Relaxed structures from a DFT study of interstitial Cu in BeO (P63mc)

They can include metastable forms and reference structures, such as a clean host or a free molecule. Learned potentials proposed many of the starting structures, and made any amorphous part.

A periodic cell (Be52CuO52, net moment 1 μB), relaxed in DD-RSH-CAM:
105
Lattice="6.7271 6.991 0 -2.6908 9.3213 0 4.0363 2.3303 8.741" pbc="T T T"
Be 1.342 3.898 0.004
Be -1.342 8.536 0.014
Be 0.006 10.895 0.011
Be -0.043 1.574 0.057
O 1.344 3.893 1.649
O 4.046 3.893 1.645
O 0.058 6.241 1.558
O 2.715 6.214 1.625
O 5.37 6.236 1.6
O 1.357 8.543 1.62
O 4.032 8.539 1.613
O -1.317 8.554 1.623
O 5.386 10.837 1.571
O 0.006 10.892 1.644
O 2.69 10.876 1.634
O 4.044 13.212 1.646
O 6.716 8.545 1.67
Be 0.017 7.763 2.147
Be 1.331 10.084 2.134
Be 4.046 10.083 2.126
Be 5.501 12.377 2.072
Be 4.034 14.852 2.142
Be 2.691 3.121 2.18
Be 1.379 5.446 2.169
Be 4.053 5.445 2.17
Be 2.7 7.764 2.16
Be 5.367 7.78 2.186
Be -1.336 10.112 2.181
Be 6.725 10.097 2.205
Be 2.689 12.427 2.175
O 5.856 12.216 3.577
O 4.025 15.127 3.714
O 2.673 3.114 3.829
O 1.479 5.44 3.824
O 4.077 5.439 3.827
O 0.023 7.757 3.799
O 2.698 7.765 3.817
O 5.345 7.818 3.829
O 8.115 7.819 3.828
O 1.299 10.035 3.79
O 6.748 10.044 3.84
O 4.008 10.054 3.759
O 2.515 12.312 3.856
Cu 4.523 13.414 4.035
Be 2.619 10.724 4.178
Be 1.337 3.875 4.349
Be 1.34 8.508 4.341
Be 4.032 8.552 4.343
Be 5.364 10.931 4.348
Be 6.86 13.164 4.313
Be 5.397 15.618 4.34
Be 3.982 3.892 4.367
Be 2.747 6.219 4.357
Be 5.379 6.28 4.351
Be 6.73 8.551 4.354
Be -0.003 10.896 4.353
Be 3.5 12.174 5.14
O 2.696 6.233 6.015
O 5.372 6.229 6.014
O 6.737 8.531 6.012
O 1.348 8.561 5.999
O 4.03 8.564 6.007
O 9.425 8.552 6.012
O 8.066 10.876 6.01
O 2.726 10.959 5.982
O 6.72 13.199 5.994
O 5.374 15.527 6.005
O 3.993 3.903 6.05
O 5.418 10.847 6.057
O 3.89 13.187 6.273
Be 2.691 7.781 6.54
Be 5.388 7.775 6.538
Be 8.068 7.76 6.543
Be 1.324 10.101 6.537
Be 6.742 10.08 6.546
Be 8.07 12.429 6.533
Be 6.72 14.755 6.528
Be 2.657 3.119 6.553
Be 4.025 5.468 6.556
Be 4.075 10.094 6.552
Be 5.389 12.412 6.57
Be 4.005 14.786 6.579
Be 2.533 12.523 6.792
O 4.041 5.439 8.198
O 6.727 5.462 8.228
O 2.693 7.776 8.185
O 5.39 7.772 8.18
O 8.081 7.766 8.186
O 4.034 10.118 8.177
O 6.734 10.089 8.194
O 9.408 10.106 8.197
O 5.389 12.432 8.216
O 8.066 12.427 8.175
O 6.732 14.76 8.186
O 8.083 17.097 8.178
O 2.638 12.434 8.315
Be 6.736 8.543 8.723
Be 4.057 8.559 8.694
Be 9.411 8.554 8.716
Be 5.392 10.874 8.721
Be 8.062 10.873 8.72
Be 6.733 13.211 8.725
Be 9.415 13.199 8.699
Be 5.391 15.543 8.735
Be 8.075 15.537 8.729

A periodic cell (Be52CuO52, charge -1), relaxed in DD-RSH-CAM:
105
Lattice="6.7271 6.991 0 -2.6908 9.3213 0 4.0363 2.3303 8.741" pbc="T T T"
Be 0.035 6.227 0.008
Be -1.266 8.524 0.042
Be 5.429 10.847 0.007
Be 2.715 10.889 0
Be 1.337 13.263 0.003
Be 4.21 13.085 0.262
O 1.353 3.916 1.617
O 4.066 3.911 1.629
O 5.401 6.233 1.641
O 4.047 8.561 1.631
O 6.733 8.56 1.609
O 0.013 10.908 1.634
O 2.701 10.894 1.646
O 0.011 6.237 1.667
O 2.687 6.25 1.654
O -1.292 8.572 1.679
O 1.363 8.575 1.652
O 5.41 10.874 1.654
O 4.075 13.142 1.793
Be 2.705 3.162 2.133
Be 1.363 5.467 2.179
Be 4.057 5.48 2.155
Be 0.026 7.797 2.205
Be 2.703 7.793 2.182
Be 5.394 7.775 2.165
Be -1.351 10.116 2.152
Be 1.349 10.12 2.193
Be 4.061 10.102 2.172
Be 6.753 10.103 2.173
Be 2.686 12.436 2.214
Be 4.053 14.785 2.172
Be 5.432 12.409 2.252
O 2.699 3.214 3.728
O 8.023 7.777 3.745
O 1.353 5.484 3.821
O 4.046 5.478 3.812
O 0.012 7.794 3.845
O 2.695 7.799 3.828
O 5.367 7.79 3.806
O 1.343 10.131 3.848
O 4.071 10.112 3.798
O 6.747 10.136 3.809
O 2.692 12.473 3.82
O 4.037 14.788 3.819
O 5.405 12.443 3.863
Be -0.142 10.997 4.247
Be 4.037 3.927 4.334
Be 2.767 10.932 4.338
Be 5.369 15.586 4.335
Be 1.343 3.93 4.362
Be 2.706 6.242 4.357
Be 5.385 6.255 4.351
Be 1.358 8.564 4.4
Be 4.041 8.566 4.365
Be 6.71 8.582 4.41
Be 5.409 10.888 4.382
Be 6.74 13.226 4.362
Be 4.046 13.251 4.365
O 8.867 8.942 5.689
O 2.996 11.065 5.903
O 4.041 3.922 5.983
O 2.73 6.203 6.013
O 5.377 6.249 6.005
O 3.987 8.571 6.017
O 6.517 8.65 5.969
O 5.415 10.929 6.018
O 8.01 11.049 6.011
O 6.699 13.209 6.007
O 4.069 13.305 6.014
O 5.373 15.549 5.964
O 1.377 8.32 6.055
Cu 1.221 10.722 6.213
Be 6.651 14.701 6.429
Be 2.566 3.234 6.483
Be 4.06 5.447 6.531
Be 5.365 7.821 6.534
Be 4.089 10.135 6.535
Be 6.715 10.111 6.519
Be 5.378 12.45 6.538
Be 2.768 12.502 6.53
Be 4.045 14.841 6.531
Be 2.738 7.721 6.562
Be 8.537 7.722 6.644
Be 8.067 12.503 6.555
Be 7.582 16.203 7.337
O 4.064 5.428 8.188
O 6.747 5.463 8.197
O 5.371 7.786 8.207
O 4.093 10.112 8.206
O 6.739 10.133 8.202
O 9.418 10.113 8.163
O 2.715 12.422 8.195
O 5.404 12.469 8.202
O 8.089 12.462 8.215
O 6.8 14.835 8.201
O 2.752 7.72 8.253
O 7.995 7.798 8.272
Be 9.443 8.501 8.621
O 8.256 16.898 8.555
Be 4.046 3.873 8.703
Be 5.392 6.24 8.717
Be 6.708 8.578 8.723
Be 5.415 10.901 8.733
Be 8.081 10.878 8.725
Be 4.051 13.231 8.729

A periodic cell (Be52CuO52, charge -2, net moment 1 μB), relaxed in DD-RSH-CAM:
105
Lattice="6.7271 6.991 0 -2.6908 9.3213 0 4.0363 2.3303 8.741" pbc="T T T"
Be 1.386 3.911 0.004
Be 0.047 6.211 0.023
Be -1.356 8.528 0.009
Be 1.349 8.56 0.003
Be 0.023 10.868 0.027
Be 2.738 10.856 0.025
Be 5.404 10.858 0.023
Be 4.062 13.222 0.005
Be 2.864 6.289 0.056
Be 4.082 8.355 0.061
O 4.216 6.886 0.513
Cu 5.469 6.213 1.575
O 1.351 3.871 1.691
O 4.017 3.913 1.669
O -0.004 6.203 1.687
O -1.206 8.524 1.683
O 1.396 8.556 1.675
O 6.717 8.551 1.673
O 0.007 10.869 1.684
O 2.681 10.93 1.681
O 5.416 10.873 1.692
O 4.121 13.115 1.675
O 2.531 6.193 1.833
O 3.999 8.725 1.819
Be 2.693 3.096 2.195
Be 0.094 7.758 2.202
Be -1.348 10.067 2.202
Be 1.369 10.103 2.199
Be 6.751 10.097 2.199
Be 4.02 10.196 2.25
Be 5.425 12.39 2.213
Be 2.705 12.481 2.194
Be 1.283 5.419 2.256
Be 2.733 7.772 2.256
Be 4.296 14.611 2.292
Be 3.79 5.406 2.363
Be 5.304 8.041 2.392
Be 5.409 6.226 3.712
O 2.708 3.097 3.849
O 1.373 10.097 3.85
O 2.717 12.447 3.842
O 1.329 5.424 3.908
O 3.965 5.401 3.936
O 0.065 7.748 3.851
O 2.722 7.775 3.918
O 8.086 7.751 3.85
O 6.749 10.105 3.854
O 4.046 10.152 3.902
O 5.417 12.416 3.874
O 4.16 14.683 3.902
O 5.396 7.889 3.961
Be 1.354 3.886 4.39
Be 4.079 3.889 4.392
Be 1.38 8.533 4.395
Be 6.752 8.564 4.423
Be 0.02 10.867 4.357
Be 2.712 10.904 4.389
Be 5.4 10.885 4.406
Be 4.072 13.19 4.428
Be 6.747 13.194 4.422
Be 5.432 15.494 4.382
Be 2.688 6.218 4.457
Be 4.044 8.577 4.467
O 4.129 3.908 5.975
O 1.371 8.523 6.021
O 6.758 8.564 6.019
O 2.721 10.891 6.015
O 5.389 10.889 6.025
O 8.093 10.885 6.002
O 5.428 15.463 5.965
O 6.761 17.859 5.982
O 2.712 6.216 6.083
O 4.049 8.562 6.089
O 4.068 13.184 6.059
O 6.753 13.19 6.064
O 5.431 6.233 6.191
Be 2.769 3.179 6.44
Be 8.063 7.683 6.436
Be 1.398 10.078 6.508
Be 4.119 5.471 6.576
Be 5.432 7.747 6.615
Be 2.721 7.764 6.605
Be 4.056 10.106 6.593
Be 6.732 10.113 6.557
Be 2.724 12.433 6.577
Be 5.404 12.427 6.596
Be 8.106 12.411 6.621
Be 6.756 14.742 6.576
Be 4.038 14.765 6.571
O 8.061 7.522 7.944
O 9.62 10.248 7.951
O 6.628 10.183 8.123
O 8.151 17.047 8.082
O 2.726 7.76 8.236
O 4.043 10.106 8.231
O 2.741 12.421 8.231
O 5.399 12.443 8.24
O 8.104 12.423 8.247
O 6.775 14.723 8.225
O 6.753 5.391 8.253
O 4.081 5.464 8.253
O 5.424 7.794 8.269
Be 9.283 8.615 8.279
Be 4.083 3.901 8.706
Be 5.411 15.498 8.705

A periodic cell (Be52CuO52, charge -3), relaxed in DD-RSH-CAM:
105
Lattice="6.7271 6.991 0 -2.6908 9.3213 0 4.0363 2.3303 8.741" pbc="T T T"
Be 1.389 3.899 0.006
Be 0.071 6.233 0.002
Be 2.877 6.278 0.049
Be 4.073 8.345 0.029
Be -0.01 10.831 0.029
Be 2.725 10.848 0.018
Be 5.405 10.859 0.019
Be -1.979 8.655 0.28
O 4.191 6.895 0.54
Cu 5.527 6.267 1.553
O 1.362 3.878 1.696
O 4.037 3.924 1.662
O 0.008 6.198 1.686
O 1.435 8.552 1.674
O 6.726 8.609 1.716
O 0.018 10.877 1.687
O 2.689 10.935 1.678
O 5.413 10.897 1.693
O 4.115 13.155 1.657
O 2.536 6.188 1.85
O -1.129 8.536 1.754
O 4.024 8.737 1.83
Be 2.71 3.109 2.188
Be 0.134 7.752 2.186
Be 2.761 7.767 2.241
Be -1.331 10.079 2.221
Be 1.38 10.096 2.188
Be 6.754 10.127 2.211
Be 4.029 10.205 2.249
Be 5.421 12.418 2.2
Be 2.713 12.494 2.182
Be 1.291 5.42 2.255
Be 4.334 14.673 2.276
Be 3.837 5.448 2.37
Be 5.328 8.063 2.398
Be 5.382 6.217 3.688
O 2.713 3.097 3.843
O 1.381 10.093 3.841
O 2.72 12.45 3.833
O 1.324 5.425 3.909
O 0.075 7.739 3.855
O 2.735 7.768 3.909
O 8.092 7.759 3.863
O 6.747 10.115 3.862
O 4.051 10.154 3.898
O 5.409 12.427 3.869
O 4.151 14.692 3.898
O 3.953 5.39 3.958
O 5.403 7.885 3.961
Be 1.353 3.89 4.38
Be 4.079 3.885 4.396
Be 1.389 8.518 4.378
Be 6.756 8.562 4.429
Be 0.028 10.866 4.354
Be 2.722 10.905 4.388
Be 5.397 10.893 4.408
Be 4.063 13.198 4.428
Be 6.744 13.195 4.42
Be 5.433 15.494 4.379
Be 2.687 6.211 4.456
Be 4.049 8.572 4.466
O 4.126 3.892 5.977
O 1.375 8.488 5.984
O 6.765 8.557 6.023
O 2.73 10.884 5.998
O 5.393 10.888 6.013
O 8.087 10.888 5.977
O 5.428 15.46 5.968
O 6.767 17.86 5.966
O 2.709 6.202 6.081
O 4.054 8.541 6.075
O 4.057 13.176 6.066
O 6.745 13.181 6.06
O 5.43 6.22 6.201
Be 2.754 3.178 6.418
Be 8.086 7.686 6.453
Be 1.421 10.048 6.47
Be 6.731 10.116 6.545
Be 4.118 5.457 6.585
Be 5.437 7.736 6.621
Be 2.729 7.753 6.598
Be 4.06 10.087 6.639
Be 2.709 12.4 6.607
Be 5.394 12.415 6.599
Be 8.102 12.407 6.62
Be 6.758 14.733 6.566
Be 4.035 14.753 6.579
O 9.549 10.306 7.921
O 8.092 7.525 7.961
O 1.464 9.936 7.98
O 6.663 10.2 8.098
O 2.744 7.731 8.225
O 4.155 10.03 8.197
O 5.383 12.433 8.237
O 8.095 12.437 8.243
O 6.774 14.703 8.213
O 6.754 5.375 8.257
O 4.075 5.462 8.261
O 5.455 7.769 8.271
Be 9.328 8.69 8.341
O 2.672 12.419 8.252
Be 4.037 3.889 8.728
Be 5.373 10.855 8.718
Be 5.419 15.493 8.699
Be 8.125 15.523 8.702

A periodic cell (Be52CuO52, charge -4, net moment 1 μB), relaxed in DD-RSH-CAM:
105
Lattice="6.7271 6.991 0 -2.6908 9.3213 0 4.0363 2.3303 8.741" pbc="T T T"
Be 1.348 3.848 0
Be 5.445 6.344 0.042
Be 1.374 13.214 0.018
Be 4.102 13.245 0.004
Be 5.387 10.553 0.142
Be -1.812 9.014 0.291
O 4.949 9.201 0.797
Cu 6.54 8.402 1.494
O 0.129 10.81 1.638
O 2.793 10.812 1.6
O 1.433 3.932 1.663
O 5.265 6.058 1.749
O 0.057 6.245 1.675
O 2.675 6.176 1.683
O -1.277 8.454 1.717
O 1.371 8.512 1.672
O 1.358 13.121 1.665
O 4.052 13.222 1.663
O 5.531 11.072 1.753
Be 4.259 9.842 2.043
Be 2.694 3.03 2.16
Be 3.977 5.334 2.209
Be 1.359 5.433 2.175
Be 0.034 7.754 2.172
Be -1.224 10.029 2.219
Be 1.463 10.051 2.164
Be 2.758 12.357 2.155
Be 5.426 12.506 2.201
Be 4.019 14.774 2.218
Be 6.794 10.262 2.298
Be 2.56 7.658 2.36
O 3.866 8.333 2.449
Be 5.146 7.491 2.529
Be 6.709 8.515 3.64
O 2.709 3.058 3.819
O 1.336 5.406 3.838
O 1.406 10.058 3.825
O 2.724 12.397 3.81
O 4.011 5.384 3.863
O 8.167 7.708 3.86
O -0.02 7.77 3.859
O 4.1 10.137 3.936
O 6.749 10.173 3.915
O 5.399 12.468 3.852
O 4.038 14.737 3.868
O 2.489 7.644 4.02
O 5.376 7.632 4.1
Be 3.991 8.509 4.182
Be 4.061 3.838 4.32
Be 0.037 10.815 4.348
Be 4.071 13.195 4.35
Be 1.345 3.866 4.362
Be 2.66 6.159 4.422
Be 2.757 10.822 4.364
Be 5.401 10.877 4.411
Be 6.72 13.222 4.352
Be 5.379 15.533 4.398
Be 5.4 6.144 4.478
Be 1.298 8.523 4.452
O 4.086 3.85 5.926
O 8.085 10.89 5.946
O 6.758 17.803 5.947
O 2.723 6.189 6.009
O 2.713 10.832 5.993
O 5.425 10.894 6.047
O 4.09 13.201 5.966
O 6.714 13.247 5.957
O 5.419 6.148 6.068
O 4.036 8.518 6.06
O 1.327 8.555 6.083
O 5.383 15.529 6.051
O 6.755 8.548 6.221
Be 2.696 3.051 6.339
Be 2.781 12.369 6.432
Be 8.064 12.479 6.434
Be 4.055 5.433 6.515
Be 5.415 12.419 6.55
Be 2.729 7.773 6.608
Be 5.412 7.787 6.554
Be 8.062 7.786 6.587
Be 4.087 10.047 6.603
Be 1.374 10.11 6.595
Be 6.75 10.066 6.556
Be 4.06 14.737 6.581
Be 6.731 14.775 6.586
O 9.397 10.027 7.841
O 7.975 12.56 7.941
O 2.856 12.409 7.966
O 4.087 5.429 8.082
O 6.768 5.416 8.218
O 5.411 7.72 8.242
O 2.71 7.829 8.213
O 4.238 10.021 8.168
O 6.827 10.138 8.247
O 5.42 12.435 8.187
O 6.736 14.79 8.221
O 8.066 17.137 8.232
Be 4.11 3.779 8.322
O 8.103 7.761 8.257
Be 8.219 10.968 8.395
Be 6.759 8.549 8.731
Be 4.064 8.562 8.718
Be 5.435 10.84 8.728
Be 4.069 13.169 8.713
Be 6.76 13.211 8.688

A periodic cell (Be52CuO52, charge -5), relaxed in DD-RSH-CAM:
105
Lattice="6.7271 6.991 0 -2.6908 9.3213 0 4.0363 2.3303 8.741" pbc="T T T"
Be 1.376 13.212 0.013
Be 4.106 13.224 0.041
Be 5.555 6.424 0.14
Be 5.405 10.506 0.171
Be -1.776 8.978 0.274
O 4.951 9.152 0.821
Cu 6.535 8.27 1.532
O 0.194 10.815 1.633
O 2.808 10.775 1.595
O 4.054 13.094 1.609
O 1.459 3.95 1.651
O 5.137 6.023 1.748
O 0.047 6.243 1.664
O 2.644 6.176 1.686
O -1.19 8.514 1.694
O 1.386 8.501 1.67
O 5.575 11.029 1.742
O 1.347 13.096 1.658
Be 4.248 9.84 2.035
Be 2.787 12.362 2.128
Be 2.701 3.021 2.15
Be 3.923 5.287 2.215
Be 1.337 5.432 2.17
Be 0.04 7.746 2.172
Be 1.492 10.037 2.166
Be -1.158 10.107 2.21
Be 6.861 10.185 2.226
Be 5.395 12.485 2.159
Be 3.982 15.46 2.256
Be 2.551 7.647 2.363
O 3.841 8.352 2.474
Be 5.085 7.459 2.559
Be 6.7 8.439 3.622
O 2.712 3.051 3.82
O 1.319 5.391 3.838
O 1.418 10.055 3.834
O 2.72 12.408 3.804
O 5.393 12.468 3.837
O 3.984 5.371 3.875
O 8.199 7.719 3.875
O -0.024 7.763 3.861
O 4.095 10.148 3.943
O 6.745 10.135 3.883
O 4.03 14.816 3.861
O 2.469 7.628 4.027
O 5.301 7.642 4.156
Be 3.961 8.52 4.19
Be 1.33 3.839 4.349
Be 4.058 3.834 4.319
Be 4.067 13.235 4.288
Be 6.709 13.212 4.344
Be 2.643 6.144 4.425
Be 0.051 10.819 4.365
Be 2.762 10.839 4.367
Be 5.41 10.871 4.384
Be 5.383 15.543 4.402
Be 5.38 6.153 4.494
Be 1.29 8.518 4.456
O 4.086 3.85 5.924
O 8.083 10.876 5.939
O 4.088 13.21 5.944
O 2.713 6.183 6.011
O 2.711 10.841 5.998
O 5.43 10.891 6.035
O 6.716 13.236 5.957
O 6.763 17.805 5.961
O 5.41 6.142 6.08
O 4.017 8.531 6.074
O 1.32 8.553 6.08
O 5.385 15.526 6.05
O 6.75 8.543 6.213
Be 2.706 3.048 6.354
Be 2.777 12.38 6.429
Be 8.063 12.465 6.44
Be 4.046 5.428 6.516
Be 5.403 7.79 6.548
Be 5.411 12.417 6.533
Be 2.721 7.775 6.617
Be 8.057 7.783 6.611
Be 1.371 10.105 6.613
Be 4.084 10.053 6.6
Be 6.75 10.058 6.551
Be 4.06 14.735 6.575
Be 6.727 14.77 6.588
O 9.42 10.041 7.85
O 2.856 12.42 7.97
O 7.987 12.535 7.952
O 4.083 5.441 8.076
O 6.763 5.405 8.211
O 5.404 7.721 8.234
O 8.076 7.736 8.243
O 2.716 7.829 8.198
O 4.241 10.026 8.164
O 6.829 10.128 8.242
O 5.424 12.425 8.174
O 6.724 14.767 8.205
O 8.081 17.118 8.227
Be 4.153 3.828 8.39
Be 8.23 10.946 8.401
Be 5.388 6.179 8.738
Be 6.765 8.532 8.728
Be 4.055 8.56 8.713
Be 5.441 10.835 8.727
Be 4.079 13.169 8.715
Be 6.768 13.201 8.686

A periodic cell (Be52CuO52, net moment 1 μB), relaxed in HSE06:
105
Lattice="6.7271 6.991 0 -2.6908 9.3213 0 4.0363 2.3303 8.741" pbc="T T T"
Be 0.025 6.211 0.006
Be 5.368 6.213 0.008
Be -1.304 8.524 0.015
Be 5.413 10.842 0.001
Be 4.184 13.105 0.233
O 1.343 3.893 1.619
O 4.054 3.895 1.622
O 2.683 6.228 1.647
O 4.035 8.547 1.629
O 6.724 8.541 1.616
O 1.35 8.555 1.64
O 0.005 10.885 1.626
O 2.694 10.884 1.627
O 5.401 10.863 1.643
O 0 6.216 1.657
O 5.378 6.225 1.657
O -1.321 8.546 1.657
O 4.062 13.152 1.762
Be 2.694 3.134 2.135
Be -1.354 10.098 2.145
Be 1.352 5.443 2.173
Be 4.034 5.453 2.174
Be 0.011 7.773 2.186
Be 2.691 7.777 2.179
Be 5.38 7.775 2.176
Be 1.344 10.103 2.175
Be 4.052 10.091 2.163
Be 6.743 10.085 2.172
Be 2.677 12.422 2.202
Be 5.418 12.393 2.236
Be 4.041 14.768 2.183
O 2.695 3.173 3.743
O 1.345 5.454 3.814
O 4.034 5.455 3.815
O -0.005 7.765 3.833
O 2.687 7.778 3.828
O 5.372 7.774 3.82
O 8.032 7.759 3.756
O 1.341 10.106 3.827
O 4.064 10.088 3.79
O 6.744 10.096 3.819
O 2.685 12.45 3.813
O 4.024 14.764 3.814
O 5.391 12.411 3.851
Be 4.032 3.902 4.339
Be 2.764 10.907 4.324
Be -0.1 10.952 4.251
Be 6.728 13.188 4.341
Be 5.358 15.551 4.315
Be 1.346 3.905 4.355
Be 2.692 6.221 4.357
Be 5.374 6.227 4.355
Be 1.342 8.544 4.368
Be 4.033 8.548 4.359
Be 6.717 8.544 4.376
Be 5.403 10.856 4.372
Be 4.038 13.219 4.359
O 8.986 8.849 5.762
O 3.019 11.031 5.905
O 4.042 3.907 5.988
O 2.707 6.196 6.012
O 5.365 6.223 6.007
O 1.33 8.336 6.037
O 4.01 8.544 6.015
O 6.649 8.537 6.019
O 5.435 10.859 6.014
O 8.032 10.984 6.009
O 6.692 13.161 5.989
O 4.069 13.267 6.008
O 5.337 15.528 5.953
Cu 1.273 10.648 6.211
Be 6.612 14.647 6.375
Be 2.613 3.204 6.507
Be 4.043 5.434 6.534
Be 5.361 7.774 6.546
Be 8.108 7.787 6.537
Be 4.1 10.097 6.545
Be 6.744 10.094 6.537
Be 5.37 12.399 6.531
Be 2.757 12.479 6.529
Be 8.064 12.464 6.547
Be 4.019 14.789 6.529
Be 2.718 7.719 6.556
Be 7.452 16.129 7.321
O 4.05 5.419 8.187
O 6.737 5.446 8.188
O 2.724 7.734 8.237
O 5.374 7.768 8.204
O 8.027 7.79 8.235
O 4.061 10.091 8.204
O 6.734 10.108 8.199
O 9.42 10.089 8.178
O 2.705 12.41 8.189
O 5.395 12.444 8.189
O 8.079 12.446 8.203
O 6.772 14.833 8.167
O 8.13 16.953 8.469
Be 4.043 3.866 8.711
Be 5.381 6.217 8.722
Be 6.706 8.562 8.738
Be 5.396 10.881 8.73
Be 8.075 10.87 8.726
Be 4.043 13.211 8.724
Be 6.739 13.199 8.727
Be 5.355 15.571 8.738

A periodic cell (Be52CuO52, net moment 1 μB), relaxed in r2SCAN:
105
Lattice="6.7271 6.991 0 -2.6908 9.3213 0 4.0363 2.3303 8.741" pbc="T T T"
Be 4.861 5.215 0.753
O 1.354 3.893 1.639
O 4.068 3.966 1.605
O -0.006 6.219 1.637
O -1.35 8.543 1.625
O 6.72 8.537 1.638
O 1.35 8.564 1.646
O 4.027 8.562 1.644
O 0.003 10.893 1.629
O 2.683 10.899 1.636
O 5.391 10.862 1.643
O 2.649 6.234 1.673
O 4.068 13.184 1.674
O 5.235 6.2 1.922
Be 2.675 3.114 2.164
Be 1.311 5.449 2.18
Be -0.003 7.769 2.166
Be 2.683 7.797 2.184
Be 5.353 7.793 2.208
Be -1.352 10.097 2.163
Be 1.346 10.112 2.17
Be 4.041 10.109 2.167
Be 6.727 10.092 2.172
Be 2.725 12.43 2.179
Be 5.397 12.414 2.174
Be 4.039 14.754 2.193
Be 3.873 5.521 2.424
O 2.698 3.114 3.806
O 1.335 5.448 3.824
O -0.007 7.767 3.806
O 2.698 7.768 3.825
O 8.074 7.771 3.816
O 1.348 10.107 3.812
O 4.046 10.103 3.807
O 6.735 10.099 3.814
O 2.688 12.45 3.803
O 5.386 12.421 3.822
O 4.045 14.763 3.846
O 5.383 7.797 3.86
O 3.979 5.436 3.952
Be 1.338 3.895 4.345
Be 1.343 8.537 4.326
Be 2.713 10.89 4.321
Be 4.046 13.206 4.349
Be 4.038 3.869 4.386
Be 2.645 6.236 4.429
Be 5.385 6.234 4.375
Be 4.033 8.56 4.376
Be 6.733 8.556 4.369
Be 0 10.876 4.352
Be 5.39 10.874 4.356
Be 6.716 13.205 4.351
Be 5.385 15.542 4.356
O 1.344 8.503 5.939
O 2.75 10.905 5.928
O 4.065 3.89 5.998
O 2.679 6.217 6.043
O 5.386 6.229 6.013
O 9.426 8.545 6.005
O 4.032 8.551 6.019
O 6.737 8.553 6.017
O 5.403 10.874 6
O 8.062 10.896 5.971
O 4.049 13.204 5.989
O 6.72 13.201 5.988
O 5.379 15.537 6.004
Be 1.458 10.049 6.431
Be 2.689 3.187 6.505
Be 5.381 7.78 6.55
Be 4.064 10.104 6.544
Be 6.745 10.104 6.54
Be 2.71 12.424 6.521
Be 5.389 12.425 6.532
Be 4.021 14.745 6.506
Be 6.735 14.748 6.499
Be 4.043 5.449 6.552
Be 2.686 7.769 6.576
Be 8.072 7.767 6.551
Be 8.058 12.439 6.556
O 1.833 9.868 7.942
O 9.402 10.454 8.089
O 6.704 14.724 8.139
O 6.677 5.373 8.164
O 4.078 5.483 8.197
O 2.711 7.704 8.211
O 7.887 7.65 8.213
O 5.36 7.777 8.198
O 4.175 10.101 8.198
O 6.769 10.098 8.197
O 2.718 12.418 8.173
O 5.392 12.427 8.189
O 8.035 12.475 8.199
Cu 9.94 8.752 8.384
Be 5.305 15.387 8.562
Be 4.059 3.956 8.72
Be 5.379 6.238 8.723
Be 4.024 8.537 8.717
Be 6.671 8.556 8.735
Be 2.823 10.84 8.695
Be 5.442 10.882 8.731
Be 8.064 10.934 8.731
Be 4.034 13.169 8.715
Be 6.724 13.214 8.718
Be 9.422 13.199 8.727
Be 8.059 15.577 8.72

A periodic cell (Be52CuO52, charge -2, net moment 1 μB), relaxed in r2SCAN:
105
Lattice="6.7271 6.991 0 -2.6908 9.3213 0 4.0363 2.3303 8.741" pbc="T T T"
Be 0.027 1.571 0.048
Be 1.355 3.885 0.017
Be -1.292 8.505 0.013
Be 1.382 8.534 0.021
Be 2.71 10.905 0.018
Be 5.403 10.883 0.035
Be 1.387 13.211 0.018
Be 0.019 6.203 0.053
Be 2.687 6.219 0.084
Be 4.042 8.577 0.095
Be 4.071 13.186 0.063
O 1.366 3.891 1.63
O -1.294 8.473 1.598
O 1.371 8.522 1.649
O 6.76 8.564 1.647
O 0.033 10.869 1.61
O 2.72 10.891 1.646
O 1.44 13.229 1.603
O 0.027 6.197 1.694
O 2.71 6.214 1.712
O 4.049 8.561 1.719
O 5.389 10.887 1.656
O 4.069 13.181 1.692
O 5.432 6.233 1.789
Be 2.767 3.174 2.07
Be -1.352 10.02 2.07
Be 1.396 10.078 2.136
Be 4.12 5.47 2.195
Be 5.432 7.747 2.232
Be 0.03 7.75 2.209
Be 2.72 7.763 2.235
Be 4.057 10.105 2.224
Be 6.737 10.11 2.188
Be 2.722 12.431 2.212
Be 5.407 12.425 2.229
Be 4.04 14.766 2.191
Be 1.38 5.415 2.251
O 2.89 3.258 3.585
O 5.366 16.848 3.582
O 1.419 10.058 3.717
O 6.634 10.179 3.756
O 1.378 5.424 3.88
O 4.084 5.467 3.876
O 0.049 7.733 3.856
O 2.725 7.759 3.865
O 5.428 7.795 3.893
O 4.041 10.105 3.861
Be -0.109 10.935 3.935
O 2.739 12.418 3.863
O 5.401 12.442 3.872
O 4.061 14.713 3.876
Be 4.082 3.902 4.341
Be 5.41 15.5 4.341
Be 1.396 3.711 4.437
Be 2.716 6.196 4.393
Be 5.425 6.242 4.372
Be 4.083 8.541 4.392
Be 1.37 8.562 4.38
Be 6.896 8.609 4.43
Be 2.677 10.859 4.387
Be 5.386 10.886 4.377
Be 4.059 13.198 4.397
Be 6.774 13.185 4.399
O 8.258 9.217 4.916
O 4.028 3.889 6.037
O 1.426 8.457 6.042
Cu 0.093 10.874 5.984
O 5.435 10.888 6.043
O 5.358 15.566 6.034
O 2.724 6.213 6.059
O 5.386 6.2 6.056
O 4.025 8.534 6.054
O 2.833 10.854 6.05
O 4.041 13.197 6.053
O 6.712 13.268 6.051
O 6.554 8.523 6.195
O 8.03 11.071 6.184
Be 4.058 5.435 6.566
Be 2.731 7.73 6.584
Be 5.311 7.745 6.625
Be 4.134 10.086 6.571
Be 6.772 10.103 6.616
Be 2.683 12.394 6.568
Be 5.405 12.435 6.566
Be 8.053 12.539 6.622
Be 4.035 14.746 6.562
Be 6.737 14.822 6.561
Be 7.826 7.743 6.723
Be 1.606 9.954 6.67
Be 9.336 10.373 6.755
Be 9.453 8.553 8.096
O 4.058 5.443 8.22
O 6.744 5.427 8.215
O 2.725 7.755 8.243
O 4.103 10.078 8.219
O 2.703 12.41 8.218
O 5.41 12.427 8.218
O 6.754 14.779 8.21
O 8 7.733 8.306
O 5.364 7.753 8.277
O 6.76 10.105 8.282
O 9.431 10.219 8.333
O 8.082 12.483 8.273
O 8.201 17.01 8.287
Be 4.056 13.196 8.724
